Computed properties of Sr8S2Te5Se (Immm)

This crystal was derived from Ba4SSe3 (Cmmm) by replacing Ba by Sr, then replacing 83.3% of the Se by Te in an ordered pattern.

VASP relaxed the cell in HSE06, with PBE PAW potentials (S, Se, Sr_sv, Te_GW), a 450 eV cutoff, Gaussian smearing of 0.02 eV, 25% exact exchange screened at 0.2 1/Å, and energies, forces and stresses corrected to twice the k-points along each axis by r2SCAN's change. A copy was also relaxed with r2SCAN (VASP).

Computing times, on virtual CPUs of a shared Intel Xeon server
Method | k-points | One run
HSE06 (VASP) | 2×2×2 | 6.3 min on 12 CPUs
r2SCAN (VASP) | 4×4×4 | 3.6 min on 8 CPUs
rMS-RPBEl (VASP) | 4×4×4 | 6.8 min on 4 CPUs
HSEsol (VASP) | 2×2×2 | 4.2 min on 16 CPUs
One run is the wall time to compute the 16-atom cell from scratch, at fixed geometry with those k-points, plus any analysis of its bands, orbitals and charges, which differs between methods. Semilocal runs correct the energies, forces and stresses of HSE06 (VASP) for a coarse k-mesh, and a single run's time leaves them out.

Spin-orbit coupling is left out of the properties listed below, though the crystal holds Te. The formation energy's elemental references include the S8 molecule. The HSE06 k-mesh is coarse, which can put its gap about 0.05 eV off.

Property | HSE06 | r2SCAN
Band gap (eV) | 2.57 | 2.20
Formation energy (eV/atom) | −2.019 | −2.129
Volume per atom (Å³) | 34.26 | 34.45

In HSE06 the gap is direct in this ordered cell; the valence edge is mainly Te p; the conduction edge is mainly Sr d.

At 0 K, the machine-learned potential MACE-MPA-0+D3(BJ) finds no imaginary vibration at the zone centre. Its HSE06 energy of mixing from Sr4SSe3 and Sr4STe3 in the Cmmm structure is +22 meV/atom.

The crystal is orthorhombic (Immm). Its primitive cell in POSCAR format:
Sr8S2Te5Se
1.0
-4.5956 -6.4955 -4.5908
-4.5956 6.4955 -4.5908
4.5956 6.4955 -4.5908
S Te Se Sr
2 5 1 8
Direct
0.75 0 0.75
0.25 0 0.25
0.75 0.5 0.25
0.75 0 0.25
0.25 0 0.75
0.25 0.5 0.25
0.75 0.5 0.75
0.25 0.5 0.75
0.0048 0.7599 0.2449
0.4952 0.7599 0.7353
0.0048 0.2401 0.7647
0.4952 0.2401 0.2551
0.009 0.241 0.25
0.5036 0.2464 0.75
0.491 0.759 0.25
0.9964 0.7536 0.75